Relaxed structures: CuAlTe2

In CuAlTe2, one Al atom in 8 was replaced by Na or Ta. All runs used one cell of 32 atoms, in which the atoms and the lattice relaxed.

CuAlTe2 (I-42d), relaxed in HISS:
{"group": "I-42d", "cell": {"a": 6.054, "c": 11.966}, "sites": [["Al", "4b", 0, 0, 0.5], ["Cu", "4a", 0, 0, 0], ["Te", "8d", 0.2476, 0.75, 0.125]]}

Na substituting for Al in CuAlTe2 (I-42d), 1 in 8, relaxed in r2SCAN:
{"group": "I-4", "cell": {"a": 8.533, "c": 24.486}, "sites": [["Al", "2b", 0, 0, 0.5], ["Al", "2c", 0, 0.5, 0.25], ["Al", "2d", 0, 0.5, 0.75], ["Al", "8g", 0.2394, 0.2508, 0.626], ["Cu", "4e", 0, 0, 0.2434], ["Cu", "4f", 0, 0.5, 0.502], ["Cu", "8g", 0.2434, 0.7549, 0.6276], ["Na", "2a", 0, 0, 0], ["Te", "8g", 0.0024, 0.7497, 0.1853], ["Te", "8g", 0.0027, 0.2539, 0.4376], ["Te", "8g", 0.0057, 0.763, 0.6925], ["Te", "8g", 0.0073, 0.273, 0.9297]]}

Na substituting for Al in CuAlTe2 (I-42d), 1 in 8, relaxed in PBEsol:
{"group": "I-4", "cell": {"a": 8.461, "c": 24.351}, "sites": [["Al", "2b", 0, 0, 0.5], ["Al", "2c", 0, 0.5, 0.25], ["Al", "2d", 0, 0.5, 0.75], ["Al", "8g", 0.2389, 0.2511, 0.626], ["Cu", "4e", 0, 0, 0.2427], ["Cu", "4f", 0, 0.5, 0.5011], ["Cu", "8g", 0.2426, 0.7569, 0.6276], ["Na", "2a", 0, 0, 0], ["Te", "8g", 0.0042, 0.2559, 0.4376], ["Te", "8g", 0.0045, 0.7512, 0.1849], ["Te", "8g", 0.0076, 0.7656, 0.6927], ["Te", "8g", 0.0101, 0.2757, 0.9297]]}

Na substituting for Al in CuAlTe2 (I-42d), 1 in 8, relaxed in r2SCAN+rVV10:
{"group": "I-4", "cell": {"a": 8.489, "c": 24.383}, "sites": [["Al", "2b", 0, 0, 0.5], ["Al", "2c", 0, 0.5, 0.25], ["Al", "2d", 0, 0.5, 0.75], ["Al", "8g", 0.2395, 0.2511, 0.6259], ["Cu", "4e", 0, 0, 0.2431], ["Cu", "4f", 0, 0.5, 0.5017], ["Cu", "8g", 0.2432, 0.7557, 0.6276], ["Na", "2a", 0, 0, 0], ["Te", "8g", 0.0029, 0.75, 0.1852], ["Te", "8g", 0.0029, 0.2545, 0.4376], ["Te", "8g", 0.0059, 0.7637, 0.6925], ["Te", "8g", 0.0084, 0.2729, 0.9299]]}

Ta substituting for Al in CuAlTe2 (I-42d), 1 in 8, spin-polarized, relaxed in r2SCAN:
{"group": "I-4", "cell": {"a": 8.56, "c": 24.11}, "sites": [["Al", "2b", 0, 0, 0.5], ["Al", "2c", 0, 0.5, 0.25], ["Al", "2d", 0, 0.5, 0.75], ["Al", "8g", 0.2465, 0.2481, 0.626], ["Cu", "4e", 0, 0, 0.2477], ["Cu", "4f", 0, 0.5, 0.5001], ["Cu", "8g", 0.2478, 0.248, 0.3744], ["Ta", "2a", 0, 0, 0], ["Te", "8g", 0.0036, 0.2597, 0.9354], ["Te", "8g", 0.0037, 0.7524, 0.1868], ["Te", "8g", 0.0038, 0.2538, 0.4376], ["Te", "8g", 0.0056, 0.7566, 0.6891]]}

Ta substituting for Al in CuAlTe2 (I-42d), 1 in 8, spin-polarized, relaxed in PBEsol:
{"group": "I-4", "cell": {"a": 8.494, "c": 23.938}, "sites": [["Al", "2b", 0, 0, 0.5], ["Al", "2c", 0, 0.5, 0.25], ["Al", "2d", 0, 0.5, 0.75], ["Al", "8g", 0.2468, 0.2489, 0.6258], ["Cu", "4e", 0, 0, 0.2479], ["Cu", "4f", 0, 0.5, 0.5], ["Cu", "8g", 0.2471, 0.2481, 0.3744], ["Ta", "2a", 0, 0, 0], ["Te", "8g", 0.0055, 0.2559, 0.4377], ["Te", "8g", 0.0059, 0.7547, 0.1868], ["Te", "8g", 0.0066, 0.2597, 0.9361], ["Te", "8g", 0.0076, 0.7584, 0.6889]]}

Ta substituting for Al in CuAlTe2 (I-42d), 1 in 8, spin-polarized, relaxed in r2SCAN+rVV10:
{"group": "I-4", "cell": {"a": 8.52, "c": 24.008}, "sites": [["Al", "2b", 0, 0, 0.5], ["Al", "2c", 0, 0.5, 0.25], ["Al", "2d", 0, 0.5, 0.75], ["Al", "8g", 0.2465, 0.2481, 0.626], ["Cu", "4e", 0, 0, 0.2477], ["Cu", "4f", 0, 0.5, 0.5001], ["Cu", "8g", 0.2476, 0.248, 0.3744], ["Ta", "2a", 0, 0, 0], ["Te", "8g", 0.0041, 0.2602, 0.9354], ["Te", "8g", 0.0041, 0.7528, 0.1868], ["Te", "8g", 0.0042, 0.2543, 0.4377], ["Te", "8g", 0.006, 0.7571, 0.6891]]}

Ta substituting for Al in CuAlTe2 (I-42d), 1 in 8, spin-polarized, relaxed in HISS:
{"group": "I-4", "cell": {"a": 8.579, "c": 24.077}, "sites": [["Al", "2b", 0, 0, 0.5], ["Al", "2c", 0, 0.5, 0.25], ["Al", "2d", 0, 0.5, 0.75], ["Al", "8g", 0.2462, 0.2474, 0.6263], ["Cu", "4e", 0, 0, 0.2476], ["Cu", "4f", 0, 0.5, 0.0004], ["Cu", "8g", 0.2476, 0.2482, 0.3742], ["Ta", "2a", 0, 0, 0], ["Te", "8g", 0.0001, 0.7411, 0.9348], ["Te", "8g", 0.0006, 0.7494, 0.1869], ["Te", "8g", 0.001, 0.2507, 0.4375], ["Te", "8g", 0.0028, 0.7539, 0.6892]]}
